Relaxed structures: TaW2

In TaW2, every W atom was replaced by As or Mo. Each began in the structure of TaW2, and the atoms and the lattice relaxed within its symmetry.

TaAs2 (I4/mmm), relaxed in PBEsol (Quantum ESPRESSO):
{"group": "I4/mmm", "cell": {"a": 3.397, "c": 8.504}, "sites": [["As", "4e", 0, 0, 0.162], ["Ta", "2b", 0, 0, 0.5]]}

TaMo2 (I4/mmm), relaxed in PBEsol (Quantum ESPRESSO):
{"group": "I4/mmm", "cell": {"a": 3.167, "c": 9.549}, "sites": [["Mo", "4e", 0, 0, 0.1705], ["Ta", "2b", 0, 0, 0.5]]}
